Trigonal PtNiAgAl3 from first principles

The starting structure is that of AgAl (P-6m2), with 1/3 of the Ag replaced by Pt and 1/3 of the Ag replaced by Ni in one ordered arrangement.

How was it computed?
We optimised the atoms and lattice with plane-wave r2SCAN in our DFT code, keeping the symmetry. For comparison we relaxed it with PBEsol (our DFT code) and the machine-learned potential PET-OMat-S.

Computing times, on virtual CPUs of a shared AMD EPYC server
Method | k-points | One run
r2SCAN (our DFT code) | 14×14×3 | 57 s on 1 CPU
r2SCAN (VASP) | 14×14×3 | not given
PBEsol (our DFT code) | 14×14×3 | 35 s on 1 CPU
r2SCAN (our DFT code, second run) | 14×14×3 | 32 s on 1 CPU
HSE06 (our DFT code) | 13×13×3 | 2.2 min on 4 CPUs
PET-OMat-S | n/a | under 1 s on 1 CPU
One run is the wall time to compute the 6-atom cell from scratch, at fixed geometry with those k-points, plus any analysis of its bands, orbitals and charges, which differs between methods.

The properties listed below are for a state with no moment on Ni. The density of states is a broadened average over interpolated bands, and can be 20% or more from the value at the Fermi level itself.

What does the calculation predict?
Property | r2SCAN | PBEsol | PET-OMat-S
Formation energy (eV/atom) | −0.426 | −0.438 | −0.432
Volume per atom (Å³) | 14.56 | 14.46 | 14.88
Bulk modulus (GPa) | n/a | 142 | 120
Density of states at E_F (states/eV per atom) | 0.35 | 0.38 | n/a
Shear modulus (GPa) | n/a | 46 | 41
Debye temperature from elasticity (K) | n/a | 319 | 305
Highest phonon at Γ (cm⁻¹) | n/a | 366 | 343

It has no band gap in r2SCAN. It has none in HSE06 either. With 19×19×4 k-points in place of 14×14×3, r2SCAN gives a density of states at E_F of 0.39 states/eV per atom. The force field EAM has no result, as it relaxes the parent to another structure.

What is known of its stability?
At 0 K, PBEsol finds no imaginary vibration at the zone centre.

Where are the atoms?
data_PtNiAgAl3
_symmetry_space_group_name_H-M 'P3m1'
_symmetry_Int_Tables_number 156
_cell_length_a 2.882
_cell_length_b 2.882
_cell_length_c 12.14
_cell_angle_alpha 90
_cell_angle_beta 90
_cell_angle_gamma 120
loop_
_atom_site_label
_atom_site_fract_x
_atom_site_fract_y
_atom_site_fract_z
Al1 0.3333 0.6667 0.8084
Al2 0.3333 0.6667 0.5113
Al3 0.3333 0.6667 0.1802
Ni1 0 0 0.6609
Ag1 0 0 0.9947
Pt1 0 0 0.3444